Relaxed structures from a DFT study of Fe on Cu's site in Cu2O (Pn-3m)

They can include metastable forms and reference structures, such as a clean host or a free molecule. Learned potentials proposed many of the starting structures, and made any amorphous part.

A periodic cell (Cu35FeO18, charge +1, net moment 4 μB), relaxed in DD-RSH-CAM:
54
Lattice="0 -4.2466 -8.4931 -8.4931 0 4.2466 -4.2466 8.4931 0" pbc="T T T"
O -3.197 1.086 -7.457
Cu -4.231 -2.131 -6.393
Cu -2.145 0.026 -6.375
Cu -4.239 2.149 -6.4
Cu -6.342 4.245 -6.41
O -5.286 -1.062 -5.337
O -1.081 -1.052 -5.328
O -9.551 3.212 -5.294
O -5.286 3.206 -5.334
Cu -6.342 -2.109 -4.261
Cu -4.24 0.002 -4.26
Cu -6.346 2.133 -4.265
Cu -2.126 -2.1 -4.24
Cu -8.469 0.004 -4.247
Cu -10.629 2.162 -4.248
Cu -4.218 4.246 -4.243
Cu -8.482 4.269 -4.222
O -7.41 -3.164 -3.172
O -7.42 1.087 -3.195
O -3.192 1.073 -3.193
O -7.404 5.321 -3.164
Cu -6.367 0.004 -2.151
Cu -8.497 -2.104 -2.117
Cu -4.243 -2.122 -2.125
Cu -2.139 0.002 -2.139
Cu -8.479 2.124 -2.122
Cu -4.254 2.123 -2.127
Cu -10.593 4.245 -2.109
Cu -6.366 4.243 -2.099
Cu -4.234 6.353 -2.132
O -5.328 -1.073 -1.085
O -9.541 3.174 -1.055
O -5.313 3.16 -1.054
O -5.32 7.413 -1.077
Cu -8.515 0.001 -0.005
Cu -4.25 -0.021 -0.027
Cu -10.613 2.123 -0.001
Cu -6.387 2.114 0.017
Cu -2.104 2.085 -0.001
Cu -8.492 4.246 0.011
Cu -4.264 4.244 -0.002
Cu -10.606 6.348 -0.009
Cu -6.389 6.358 0.011
O -3.181 1.035 1.045
O -7.446 1.041 1.086
O -11.651 5.301 1.079
O -7.446 5.311 1.086
Cu -10.588 4.222 2.126
Cu -6.366 4.248 2.121
Cu -8.501 6.379 2.144
Cu -6.39 0.002 2.161
Cu -8.494 2.098 2.151
O -9.536 3.161 3.208
Fe -8.488 0.002 4.245

A periodic cell (Cu35FeO18, net moment 3 μB), relaxed in DD-RSH-CAM:
54
Lattice="0 -4.2466 -8.4931 -8.4931 0 4.2466 -4.2466 8.4931 0" pbc="T T T"
O -3.179 1.071 -7.431
Cu -4.246 -2.125 -6.384
Cu -2.132 0.01 -6.358
Cu -4.246 2.138 -6.375
Cu -6.363 4.234 -6.379
O -5.288 -1.051 -5.329
O -1.075 -1.055 -5.299
O -9.537 3.195 -5.314
O -5.311 3.183 -5.292
Cu -6.352 -2.109 -4.258
Cu -8.493 -0.003 -4.255
Cu -4.247 0.016 -4.261
Fe -8.489 -4.246 -4.247
Cu -2.132 -2.111 -4.236
Cu -6.366 2.11 -4.242
Cu -10.623 2.159 -4.24
Cu -4.231 4.238 -4.246
Cu -8.482 4.255 -4.242
O -7.404 -3.16 -3.158
O -7.435 1.056 -3.186
O -3.202 1.081 -3.194
O -7.425 5.314 -3.171
Cu -8.5 -2.111 -2.108
Cu -4.243 -2.122 -2.125
Cu -6.365 -0.003 -2.136
Cu -2.139 0.009 -2.139
Cu -8.484 2.11 -2.12
Cu -4.249 2.138 -2.129
Cu -10.592 4.239 -2.109
Cu -6.368 4.251 -2.113
Cu -4.232 6.359 -2.141
O -5.307 -1.066 -1.078
O -9.531 3.166 -1.054
O -5.298 3.191 -1.064
O -5.327 7.409 -1.091
Cu -8.501 0.01 -0.003
Cu -4.25 -0.007 -0.007
Cu -10.613 2.123 -0.001
Cu -6.367 2.137 -0.007
Cu -2.109 2.088 -0.008
Cu -8.485 4.232 0.011
Cu -4.241 4.251 0.006
Cu -10.6 6.359 -0.014
Cu -6.38 6.358 0.008
O -7.421 1.065 1.044
O -11.657 5.303 1.05
O -3.195 1.052 1.066
O -7.444 5.3 1.079
Cu -6.369 0.013 2.131
Cu -8.487 2.109 2.126
Cu -10.601 4.237 2.109
Cu -6.366 4.247 2.121
Cu -8.486 6.373 2.135
O -9.554 3.177 3.181

A periodic cell (Cu35FeO18, charge +3), relaxed in DD-RSH-CAM:
54
Lattice="0 -4.2466 -8.4931 -8.4931 0 4.2466 -4.2466 8.4931 0" pbc="T T T"
Fe -4.255 4.214 -8.442
O -3.213 1.074 -7.449
Cu -4.206 -2.138 -6.369
Cu -6.381 -0.01 -6.359
Cu -2.14 0.016 -6.375
Cu -4.25 2.158 -6.412
Cu -6.324 4.232 -6.401
O -5.285 -1.073 -5.325
O -1.082 -1.043 -5.292
O -9.592 3.195 -5.269
O -5.292 3.185 -5.316
Cu -4.251 -0.004 -4.257
Cu -4.23 4.252 -4.253
Cu -6.345 -2.122 -4.247
Cu -2.135 -2.116 -4.25
Cu -8.489 -0.001 -4.22
Cu -6.354 2.127 -4.247
Cu -2.127 2.117 -4.235
Cu -10.667 2.158 -4.23
Cu -8.503 4.256 -4.223
O -7.417 -3.164 -3.157
O -7.42 1.073 -3.182
O -3.21 1.067 -3.197
O -7.416 5.316 -3.181
Cu -8.446 -2.065 -2.081
Cu -6.371 0.004 -2.117
Cu -2.159 -0.016 -2.126
Cu -8.471 2.134 -2.112
Cu -4.285 2.101 -2.125
Cu -6.393 4.223 -2.11
Cu -10.578 4.27 -2.083
Cu -4.293 6.327 -2.145
Cu -8.494 6.361 -2.111
O -5.327 -1.077 -1.055
O -5.335 3.154 -1.051
O -5.331 7.403 -1.058
O -9.536 3.167 -1.026
Cu -8.51 -0.008 0.03
Cu -4.247 -0.03 0.003
Cu -6.4 2.118 0.033
Cu -2.094 2.074 0.013
Cu -8.494 4.237 0.029
Cu -4.266 4.233 -0.013
Cu -10.619 6.363 0.015
Cu -6.42 6.354 0.009
O -7.455 1.048 1.101
O -3.159 1.029 1.056
O -11.663 5.295 1.07
O -7.465 5.307 1.096
Cu -6.419 -0.001 2.184
Cu -8.503 2.08 2.194
Cu -10.62 4.223 2.152
Cu -8.545 6.363 2.152
O -9.553 3.163 3.228

A periodic cell (Cu35FeO18, charge +3, net moment 4 μB), relaxed in DD-RSH-CAM:
54
Lattice="0 -4.2466 -8.4931 -8.4931 0 4.2466 -4.2466 8.4931 0" pbc="T T T"
O -3.174 1.03 -7.486
Cu -4.231 -2.146 -6.389
Cu -6.355 -0.002 -6.368
Cu -4.217 2.1 -6.415
Cu -6.34 4.228 -6.408
Cu -2.12 0.01 -6.348
O -5.274 -1.074 -5.346
O -1.072 -1.079 -5.279
O -9.551 3.207 -5.319
O -5.263 3.187 -5.348
Cu -6.339 -2.105 -4.259
Cu -4.226 -0.021 -4.266
Cu -10.606 2.147 -4.254
Cu -6.339 2.117 -4.272
Cu -4.301 4.287 -4.256
Cu -2.062 -2.19 -4.231
Cu -8.474 0.034 -4.231
Cu -8.494 4.253 -4.226
O -7.404 -3.16 -3.173
O -7.412 1.099 -3.177
O -3.192 1.07 -3.21
O -7.398 5.31 -3.169
Cu -6.359 0.005 -2.153
Cu -8.469 -2.076 -2.125
Cu -4.236 -2.113 -2.13
Cu -2.141 0.009 -2.143
Cu -8.48 2.13 -2.114
Cu -4.254 2.103 -2.14
Cu -6.359 4.237 -2.092
Cu -10.574 4.264 -2.121
Cu -4.245 6.362 -2.121
O -5.325 -1.071 -1.09
O -5.298 3.146 -1.051
O -9.543 3.187 -1.06
O -5.331 7.425 -1.07
Cu -8.53 0.024 0.031
Cu -4.251 -0.026 -0.022
Cu -10.62 2.145 -0.007
Cu -6.411 2.115 0.032
Cu -2.172 2.159 0.014
Cu -8.494 4.25 0.024
Cu -4.156 4.153 -0.048
Cu -10.605 6.339 -0.032
Cu -6.386 6.359 0.011
O -11.691 5.295 1.041
O -3.171 1.039 1.053
O -7.478 1.071 1.128
O -7.429 5.311 1.092
Cu -10.633 4.251 2.119
Cu -8.496 6.379 2.132
Cu -6.402 0.019 2.169
Cu -8.543 2.143 2.176
O -9.596 3.219 3.225
Fe -8.494 0.048 4.217
